Relaxed structures: LaAlO3

In LaAlO3, every La atom was replaced by Ga or Y. Each began in the structure of LaAlO3, and the atoms and the lattice relaxed within its symmetry.

YAlO3 (Pm-3m), held on the lattice of LaAlO3, relaxed in PBE (VASP):
{"group": "Pm-3m", "cell": {"a": 3.811}, "sites": [["Al", "1a", 0, 0, 0], ["O", "3d", 0, 0, 0.5], ["Y", "1b", 0.5, 0.5, 0.5]]}
